Relaxed structures: BaPr2ZnO5

In BaPr2ZnO5, one Ba atom in 4 was replaced by K, Rb or Pb. All runs used one cell of 36 atoms, in which the atoms and the lattice relaxed.

BaPr2ZnO5 (I4/mcm), spin-polarized, relaxed in PBEsol:
{"group": "I4/mcm", "cell": {"a": 6.666, "c": 11.489}, "sites": [["Ba", "4a", 0, 0, 0.25], ["O", "4c", 0, 0, 0], ["O", "16l", 0.1476, 0.3524, 0.1317], ["Pr", "8h", 0.1735, 0.3265, 0.5], ["Zn", "4b", 0, 0.5, 0.25]]}

BaPr2ZnO5 (I4/mcm), spin-polarized, relaxed in r2SCAN:
{"group": "I4/mcm", "cell": {"a": 6.782, "c": 11.556}, "sites": [["Ba", "4a", 0, 0, 0.25], ["O", "4c", 0, 0, 0], ["O", "16l", 0.1459, 0.3541, 0.1323], ["Pr", "8h", 0.1774, 0.3226, 0.5], ["Zn", "4b", 0, 0.5, 0.25]]}

Rb substituting for Ba in BaPr2ZnO5 (I4/mcm), 1 in 4, spin-polarized, relaxed in PBEsol:
{"group": "C222", "cell": {"a": 9.429, "b": 11.48, "c": 9.422}, "sites": [["Ba", "2a", 0, 0, 0], ["Ba", "2c", 0, 0.5, 0.5], ["Ba", "2d", 0, 0, 0.5], ["O", "4g", 0, 0.2471, 0], ["O", "4h", 0, 0.2468, 0.5], ["O", "8l", 0.1014, 0.1178, 0.2491], ["O", "8l", 0.1082, 0.3766, 0.2575], ["O", "8l", 0.2431, 0.1229, 0.8934], ["O", "8l", 0.2477, 0.3817, 0.6029], ["Pr", "4k", 0.25, 0.25, 0.0757], ["Pr", "4k", 0.25, 0.25, 0.4259], ["Pr", "8l", 0.0747, 0.2511, 0.7528], ["Rb", "2b", 0, 0.5, 0], ["Zn", "8l", 0.249, 0.5, 0.2478]]}
